Relaxed structures: Sr3Mg2In9

One point defect at a time was put into Sr3Mg2In9: Mg vacancy; B interstitial. The perfect cell has 28 atoms. Its lattice was held, and the atoms relaxed.

A neutral Mg vacancy in Sr3Mg2In9 (C2/m), 28-atom cell, relaxed in r2SCAN:
27
Lattice="-2.4278 5.5117 -7.2236 -2.4278 -5.5117 -7.2236 -9.6926 0 -0.0063" pbc="T T T"
In -12.112 -1.535 -12.286
In -7.298 -1.445 -12.179
In -12.113 1.423 -12.192
In -7.292 1.465 -12.143
Sr -4.836 -0.004 -10.108
Sr -9.709 0.103 -9.981
In -12.112 -2.38 -9.342
In -7.278 -2.403 -9.328
In -12.126 2.404 -9.25
In -7.265 2.42 -9.23
Sr -7.252 -5.482 -7.225
Sr -2.45 -5.482 -7.225
Mg -9.697 -2.109 -7.228
Mg -4.851 -2.106 -7.225
In -7.249 -0.038 -7.23
In -2.453 -0.038 -7.22
Mg -4.851 2.099 -7.225
In -7.269 2.404 -5.207
In -2.437 2.42 -5.22
In -7.283 -2.38 -5.114
In -2.424 -2.403 -5.123
Sr -9.686 0.103 -4.476
Sr -4.866 -0.004 -4.342
In -2.404 -1.445 -2.271
In -7.281 1.423 -2.264
In -2.41 1.465 -2.307
In -7.282 -1.535 -2.171

A neutral Mg vacancy in Sr3Mg2In9 (C2/m), 28-atom cell, relaxed in PBEsol:
27
Lattice="-2.4075 5.4756 -7.109 -2.4075 -5.4756 -7.109 -9.6205 0 -0.0032" pbc="T T T"
In -12.024 -1.53 -12.219
In -7.241 -1.429 -12.003
In -12.018 1.403 -11.997
In -7.236 1.463 -11.953
Sr -4.794 -0.014 -9.969
Sr -9.632 0.091 -9.842
In -12.012 -2.353 -9.243
In -7.225 -2.386 -9.178
In -12.031 2.385 -9.092
In -7.204 2.395 -9.069
Sr -7.176 -5.419 -7.11
Sr -2.45 -5.419 -7.109
Mg -9.623 -2.088 -7.111
Mg -4.813 -2.072 -7.11
In -7.211 -0.034 -7.105
In -2.414 -0.034 -7.115
Mg -4.813 2.046 -7.11
In -2.422 2.395 -5.151
In -7.214 2.385 -5.13
In -7.234 -2.353 -4.98
In -2.4 -2.386 -5.042
Sr -9.613 0.091 -4.381
Sr -4.831 -0.014 -4.251
In -2.39 1.463 -2.266
In -2.384 -1.429 -2.217
In -7.227 1.403 -2.226
In -7.222 -1.53 -2.004

A neutral B interstitial in Sr3Mg2In9 (C2/m), 28-atom cell, relaxed in r2SCAN:
29
Lattice="-2.4278 5.5117 -7.2236 -2.4278 -5.5117 -7.2236 -9.6926 0 -0.0063" pbc="T T T"
In -12.138 -1.355 -12.174
In -7.44 -1.374 -12.125
In -12.149 1.496 -12.065
In -7.433 1.454 -12.11
Sr -4.886 0.022 -10.021
Sr -9.845 0.043 -9.917
In -12.176 -2.534 -9.433
In -7.376 -2.323 -9.287
In -7.357 2.41 -9.253
In -12.197 2.649 -9.304
Sr -7.358 -5.462 -7.227
Sr -2.511 -5.462 -7.224
Mg -9.666 -2.262 -7.212
Mg -5.049 -2.262 -7.242
In -2.511 -0.681 -7.224
In -7.358 0.049 -7.227
B -2.511 1.551 -7.224
Mg -9.872 2.282 -7.22
Mg -4.844 2.282 -7.233
In -7.34 -2.323 -5.166
In -7.358 2.41 -5.201
In -2.519 2.649 -5.149
In -2.539 -2.534 -5.021
Sr -4.87 0.043 -4.537
Sr -9.83 0.022 -4.432
In -2.566 1.496 -2.389
In -7.276 -1.374 -2.329
In -2.577 -1.355 -2.28
In -7.282 1.454 -2.344

A neutral B interstitial in Sr3Mg2In9 (C2/m), 28-atom cell, relaxed in PBEsol (doubtful: a reported test of magnetic order or of stability may not show what is said of it):
29
Lattice="-2.4075 5.4756 -7.109 -2.4075 -5.4756 -7.109 -9.6205 0 -0.0032" pbc="T T T"
In -12.039 -1.342 -11.995
In -7.384 -1.362 -11.949
In -7.379 1.443 -11.92
In -12.052 1.48 -11.891
Sr -4.845 0.02 -9.874
Sr -9.767 0.041 -9.769
In -12.083 -2.524 -9.279
In -12.106 2.638 -9.176
In -7.316 -2.304 -9.142
In -7.299 2.394 -9.1
Sr -7.301 -5.424 -7.111
Sr -2.49 -5.444 -7.109
Mg -9.601 -2.226 -7.098
Mg -5 -2.226 -7.123
In -2.49 -0.65 -7.109
In -7.301 0.044 -7.111
B -2.49 1.566 -7.109
Mg -9.776 2.23 -7.103
Mg -4.826 2.23 -7.118
In -7.285 -2.304 -5.079
In -7.303 2.394 -5.122
In -2.496 2.638 -5.045
In -2.518 -2.524 -4.942
Sr -4.834 0.041 -4.452
Sr -9.756 0.02 -4.347
In -7.217 -1.362 -2.272
In -7.222 1.443 -2.302
In -2.549 1.48 -2.33
In -2.562 -1.342 -2.226
